Relaxed structures: PdCoO2

One point defect at a time was put into PdCoO2: Co vacancy; Pd-on-Co antisite; O interstitial. The perfect cell has 28 atoms. Its lattice was held, and the atoms relaxed.

A neutral Pd-on-Co antisite in PdCoO2 (R-3m), 28-atom cell, relaxed in PBE (VASP):
{"group": "R-3", "cell": {"a": 7.571, "c": 17.846}, "sites": [["Co", "18f", 0.0444, 0.8107, 0.6665], ["O", "6c", 0, 0, 0.3878], ["O", "18f", 0.0469, 0.8097, 0.2796], ["O", "18f", 0.0501, 0.7983, 0.0561], ["Pd", "3a", 0, 0, 0], ["Pd", "3b", 0, 0, 0.5], ["Pd", "18f", 0.0474, 0.8074, 0.1676]]}

A neutral O interstitial in PdCoO2 (R-3m), 28-atom cell, relaxed in PBE (VASP):
{"group": "R3", "cell": {"a": 7.571, "c": 17.846}, "sites": [["Co", "3a", 0, 0, 0.6477], ["Co", "9b", 0.0472, 0.8099, 0.3121], ["Co", "9b", 0.1436, 0.4286, 0.6438], ["O", "3a", 0, 0, 0.0307], ["O", "3a", 0, 0, 0.2576], ["O", "3a", 0, 0, 0.8048], ["O", "9b", 0.0501, 0.8019, 0.6984], ["O", "9b", 0.0505, 0.8048, 0.9244], ["O", "9b", 0.141, 0.4275, 0.0324], ["O", "9b", 0.1445, 0.4311, 0.2586], ["Pd", "3a", 0, 0, 0.1443], ["Pd", "9b", 0.0561, 0.6095, 0.4785], ["Pd", "9b", 0.1406, 0.432, 0.1454]]}
